Relaxed structures: Hf2CoNi3Si4

In Hf2CoNi3Si4, every Ni atom was replaced by Ru or Pt. Each began in the structure of Hf2CoNi3Si4, and the atoms and the lattice relaxed within its symmetry.

Hf2CoNi3Si4 (C222), spin-polarized, relaxed in PBEsol (GPAW):
{"group": "C222", "cell": {"a": 5.242, "b": 9.65, "c": 5.239}, "sites": [["Co", "2c", 0, 0.5, 0.5], ["Hf", "4k", 0.25, 0.25, 0.7483], ["Ni", "2a", 0, 0, 0], ["Ni", "2b", 0, 0.5, 0], ["Ni", "2d", 0, 0, 0.5], ["Si", "8l", 0.2488, 0.369, 0.2507]]}

Hf2CoRu3Si4 (C222), held on the lattice of Hf2CoNi3Si4, relaxed in PBEsol (GPAW):
{"group": "C222", "cell": {"a": 5.242, "b": 9.65, "c": 5.239}, "sites": [["Co", "2c", 0, 0.5, 0.5], ["Hf", "4k", 0.25, 0.25, 0.7569], ["Ru", "2a", 0, 0, 0], ["Ru", "2b", 0, 0.5, 0], ["Ru", "2d", 0, 0, 0.5], ["Si", "8l", 0.2411, 0.3655, 0.2595]]}
